Relaxed structures: TaPd2

Films of TaPd2 with (100) faces were cut to different thicknesses. Each has the bulk's composition, and bare surfaces. The in-plane lattice was held at the bulk's, and all atoms relaxed.

The (100) surface of TaPd2 (Immm), 4.3 Å film, relaxed in r2SCAN:
9
Lattice="8.4432 0 0 0 3.8211 0 0 0 15.8527" pbc="T T F"
Pd 1.389 1.911 6.532
Pd 7.054 1.911 6.532
Ta 4.222 1.911 6.667
Ta 0 0 7.926
Pd 2.824 0 7.926
Pd 5.619 0 7.926
Ta 4.222 1.911 9.186
Pd 1.389 1.911 9.321
Pd 7.054 1.911 9.321

The (100) surface of TaPd2 (Immm), 4.3 Å film, relaxed in PBEsol:
9
Lattice="8.3768 0 0 0 3.8343 0 0 0 15.8527" pbc="T T F"
Pd 1.384 1.917 6.554
Pd 6.993 1.917 6.554
Ta 4.188 1.917 6.668
Ta 0 0 7.926
Pd 2.809 0 7.926
Pd 5.568 0 7.926
Ta 4.188 1.917 9.184
Pd 1.384 1.917 9.298
Pd 6.993 1.917 9.298

The (100) surface of TaPd2 (Immm), 5.7 Å film, relaxed in r2SCAN:
12
Lattice="8.4432 0 0 0 3.8211 0 0 0 17.279" pbc="T T F"
Pd 1.444 1.911 6.505
Pd 6.999 1.911 6.505
Ta 4.222 1.911 6.823
Ta 0 0 7.792
Pd 2.827 0 7.904
Pd 5.617 0 7.904
Pd 1.395 1.911 9.375
Pd 7.048 1.911 9.375
Ta 4.222 1.911 9.487
Ta 0 0 10.456
Pd 2.777 0 10.774
Pd 5.666 0 10.774

The (100) surface of TaPd2 (Immm), 5.7 Å film, relaxed in PBEsol:
12
Lattice="8.3768 0 0 0 3.8343 0 0 0 17.279" pbc="T T F"
Pd 1.444 1.917 6.544
Pd 6.933 1.917 6.544
Ta 4.188 1.917 6.817
Ta 0 0 7.78
Pd 2.815 0 7.913
Pd 5.562 0 7.913
Pd 1.373 1.917 9.366
Pd 7.004 1.917 9.366
Ta 4.188 1.917 9.499
Ta 0 0 10.462
Pd 2.745 0 10.735
Pd 5.632 0 10.735

The (100) surface of TaPd2 (Immm), 7.1 Å film, relaxed in r2SCAN:
15
Lattice="8.4432 0 0 0 3.8211 0 0 0 18.7054" pbc="T T F"
Pd 1.389 1.911 6.5
Pd 7.054 1.911 6.5
Ta 4.222 1.911 6.707
Ta 0 0 7.791
Pd 2.818 0 7.831
Pd 5.626 0 7.831
Pd 1.354 1.911 9.353
Ta 4.222 1.911 9.353
Pd 7.089 1.911 9.353
Ta 0 0 10.914
Pd 2.818 0 10.875
Pd 5.626 0 10.875
Ta 4.222 1.911 11.998
Pd 1.389 1.911 12.205
Pd 7.054 1.911 12.205

The (100) surface of TaPd2 (Immm), 7.1 Å film, relaxed in PBEsol:
15
Lattice="8.3768 0 0 0 3.8343 0 0 0 18.7054" pbc="T T F"
Pd 1.385 1.917 6.551
Pd 6.991 1.917 6.551
Ta 4.188 1.917 6.718
Ta 0 0 7.815
Pd 2.801 0 7.853
Pd 5.576 0 7.853
Pd 1.349 1.917 9.353
Ta 4.188 1.917 9.353
Pd 7.027 1.917 9.353
Ta 0 0 10.891
Pd 2.801 0 10.853
Pd 5.576 0 10.853
Ta 4.188 1.917 11.987
Pd 1.385 1.917 12.154
Pd 6.991 1.917 12.154
